Relaxed structures: Ga5AlAsSb5

One point defect at a time was put into Ga5AlAsSb5: Ga vacancy (site 2 of 5); Sb vacancy (site 4 of 5). The perfect cell has 36 atoms. Its lattice was held, and the atoms relaxed.

Ga5AlAsSb5 (P3m1), relaxed in vdW-DF3-opt1 (Quantum ESPRESSO):
{"group": "P3m1", "cell": {"a": 4.27, "c": 21.13}, "sites": [["Al", "1b", "1/3", "2/3", 0.0079], ["As", "1b", "1/3", "2/3", 0.1253], ["Ga", "1b", "1/3", "2/3", 0.3293], ["Ga", "1b", "1/3", "2/3", 0.6685], ["Ga", "1c", "2/3", "1/3", 0.1594], ["Ga", "1c", "2/3", "1/3", 0.4989], ["Ga", "1c", "2/3", "1/3", 0.8379], ["Sb", "1b", "1/3", "2/3", 0.4551], ["Sb", "1b", "1/3", "2/3", 0.7939], ["Sb", "1c", "2/3", "1/3", 0.2858], ["Sb", "1c", "2/3", "1/3", 0.6246], ["Sb", "1c", "2/3", "1/3", 0.9632]]}

A neutral Ga vacancy (site 2 of 5) in Ga5AlAsSb5 (P3m1), 36-atom cell, spin-polarized, relaxed in r2SCAN (VASP):
{"group": "P31m", "cell": {"a": 7.41, "c": 21.155}, "sites": [["Al", "3c", 0, 0.3344, 0.0085], ["As", "3c", 0, 0.3344, 0.1256], ["Ga", "1a", 0, 0, 0.1602], ["Ga", "1a", 0, 0, 0.8383], ["Ga", "2b", "1/3", "2/3", 0.1626], ["Ga", "2b", "1/3", "2/3", 0.4967], ["Ga", "2b", "1/3", "2/3", 0.8367], ["Ga", "3c", 0, 0.3194, 0.6659], ["Ga", "3c", 0, 0.3307, 0.3335], ["Sb", "1a", 0, 0, 0.2855], ["Sb", "1a", 0, 0, 0.6093], ["Sb", "1a", 0, 0, 0.9637], ["Sb", "2b", "1/3", "2/3", 0.2892], ["Sb", "2b", "1/3", "2/3", 0.6236], ["Sb", "2b", "1/3", "2/3", 0.9625], ["Sb", "3c", 0, 0.2959, 0.4582], ["Sb", "3c", 0, 0.3321, 0.7922]]}

A neutral Ga vacancy (site 2 of 5) in Ga5AlAsSb5 (P3m1), 36-atom cell, spin-polarized, relaxed in PBEsol (VASP):
{"group": "P31m", "cell": {"a": 7.392, "c": 21.064}, "sites": [["Al", "3c", 0, 0.3353, 0.0093], ["As", "3c", 0, 0.3352, 0.1276], ["Ga", "1a", 0, 0, 0.1589], ["Ga", "1a", 0, 0, 0.838], ["Ga", "2b", "1/3", "2/3", 0.1634], ["Ga", "2b", "1/3", "2/3", 0.4923], ["Ga", "2b", "1/3", "2/3", 0.8351], ["Ga", "3c", 0, 0.3223, 0.6634], ["Ga", "3c", 0, 0.3275, 0.3362], ["Sb", "1a", 0, 0, 0.2854], ["Sb", "1a", 0, 0, 0.6072], ["Sb", "1a", 0, 0, 0.9639], ["Sb", "2b", "1/3", "2/3", 0.2917], ["Sb", "2b", "1/3", "2/3", 0.6209], ["Sb", "2b", "1/3", "2/3", 0.9616], ["Sb", "3c", 0, 0.2779, 0.462], ["Sb", "3c", 0, 0.3307, 0.7906]]}

A neutral Sb vacancy (site 4 of 5) in Ga5AlAsSb5 (P3m1), 36-atom cell, relaxed in r2SCAN (VASP):
{"group": "P31m", "cell": {"a": 7.41, "c": 21.155}, "sites": [["Al", "3c", 0, 0.3068, 0.9948], ["As", "3c", 0, 0.3234, 0.1141], ["Ga", "1a", 0, 0, 0.1557], ["Ga", "1a", 0, 0, 0.4959], ["Ga", "1a", 0, 0, 0.9181], ["Ga", "2b", "1/3", "2/3", 0.148], ["Ga", "2b", "1/3", "2/3", 0.5029], ["Ga", "2b", "1/3", "2/3", 0.8329], ["Ga", "3c", 0, 0.3228, 0.6759], ["Ga", "3c", 0, 0.3372, 0.326], ["Sb", "1a", 0, 0, 0.2837], ["Sb", "1a", 0, 0, 0.6226], ["Sb", "2b", "1/3", "2/3", 0.2786], ["Sb", "2b", "1/3", "2/3", 0.6317], ["Sb", "2b", "1/3", "2/3", 0.9574], ["Sb", "3c", 0, 0.2973, 0.8038], ["Sb", "3c", 0, 0.3378, 0.4544]]}

A neutral Sb vacancy (site 4 of 5) in Ga5AlAsSb5 (P3m1), 36-atom cell, relaxed in PBEsol (VASP):
{"group": "P31m", "cell": {"a": 7.392, "c": 21.064}, "sites": [["Al", "3c", 0, 0.2953, 0.993], ["As", "3c", 0, 0.3215, 0.1134], ["Ga", "1a", 0, 0, 0.1567], ["Ga", "1a", 0, 0, 0.4951], ["Ga", "1a", 0, 0, 0.9073], ["Ga", "2b", "1/3", "2/3", 0.1459], ["Ga", "2b", "1/3", "2/3", 0.5046], ["Ga", "2b", "1/3", "2/3", 0.8341], ["Ga", "3c", 0, 0.3208, 0.6773], ["Ga", "3c", 0, 0.3388, 0.3259], ["Sb", "1a", 0, 0, 0.2848], ["Sb", "1a", 0, 0, 0.6224], ["Sb", "2b", "1/3", "2/3", 0.2775], ["Sb", "2b", "1/3", "2/3", 0.6337], ["Sb", "2b", "1/3", "2/3", 0.9591], ["Sb", "3c", 0, 0.2956, 0.8057], ["Sb", "3c", 0, 0.3395, 0.4549]]}

A neutral Sb vacancy (site 4 of 5) in Ga5AlAsSb5 (P3m1), 36-atom cell, relaxed in vdW-DF3-opt1 (Quantum ESPRESSO):
{"group": "P31m", "cell": {"a": 7.396, "c": 21.13}, "sites": [["Al", "3c", 0, 0.3034, 0.9939], ["As", "3c", 0, 0.3227, 0.1138], ["Ga", "1a", 0, 0, 0.1568], ["Ga", "1a", 0, 0, 0.4945], ["Ga", "1a", 0, 0, 0.9175], ["Ga", "2b", "1/3", "2/3", 0.1473], ["Ga", "2b", "1/3", "2/3", 0.504], ["Ga", "2b", "1/3", "2/3", 0.8324], ["Ga", "3c", 0, 0.3209, 0.6764], ["Ga", "3c", 0, 0.3385, 0.3261], ["Sb", "1a", 0, 0, 0.2847], ["Sb", "1a", 0, 0, 0.6215], ["Sb", "2b", "1/3", "2/3", 0.2781], ["Sb", "2b", "1/3", "2/3", 0.6327], ["Sb", "2b", "1/3", "2/3", 0.9574], ["Sb", "3c", 0, 0.2914, 0.8045], ["Sb", "3c", 0, 0.3394, 0.4546]]}
